Relaxed structures: Bi2O2Se

Biaxial strain was applied to Bi2O2Se in the (110) plane. Positive strain is tensile. The atoms and the rest of the lattice relaxed, so that the only stress is the imposed one.

Bi2O2Se (I4/mmm), +1.2% biaxial strain in the (110) plane, relaxed in PBEsol (VASP):
{"group": "Fmmm", "cell": {"a": 5.442, "b": 5.545, "c": 12.295}, "sites": [["Bi", "8i", 0, 0, 0.3534], ["O", "8f", 0.25, 0.25, 0.25], ["Se", "4a", 0, 0, 0]]}

Bi2O2Se (I4/mmm), +2.4% biaxial strain in the (110) plane, relaxed in PBEsol (VASP):
{"group": "Fmmm", "cell": {"a": 5.406, "b": 5.61, "c": 12.441}, "sites": [["Bi", "8i", 0, 0, 0.3525], ["O", "8f", 0.25, 0.25, 0.25], ["Se", "4a", 0, 0, 0]]}

Bi2O2Se (I4/mmm), +3.6% biaxial strain in the (110) plane, relaxed in PBEsol (VASP):
{"group": "Fmmm", "cell": {"a": 5.372, "b": 5.676, "c": 12.587}, "sites": [["Bi", "8i", 0, 0, 0.3515], ["O", "8f", 0.25, 0.25, 0.25], ["Se", "4a", 0, 0, 0]]}

Bi2O2Se (I4/mmm), +3.6% biaxial strain in the (110) plane, other dimensions held, relaxed in PBEsol (VASP):
{"group": "Fmmm", "cell": {"a": 5.479, "b": 5.676, "c": 12.587}, "sites": [["Bi", "8i", 0, 0, 0.3507], ["O", "8f", 0.25, 0.25, 0.25], ["Se", "4a", 0, 0, 0]]}
